Relaxed structures: RuFe2Pt

In RuFe2Pt, every Pt atom was replaced by Co, Ni or Pd. Each began in the structure of RuFe2Pt, and the atoms and the lattice relaxed within its symmetry.

RuFe2Ni (P4/mmm), held on the lattice of RuFe2Pt, spin-polarized, relaxed in PBEsol:
{"group": "P4/mmm", "cell": {"a": 3.068, "c": 5.488}, "sites": [["Fe", "2g", 0, 0, 0.2599], ["Ni", "1d", 0.5, 0.5, 0.5], ["Ru", "1c", 0.5, 0.5, 0]]}
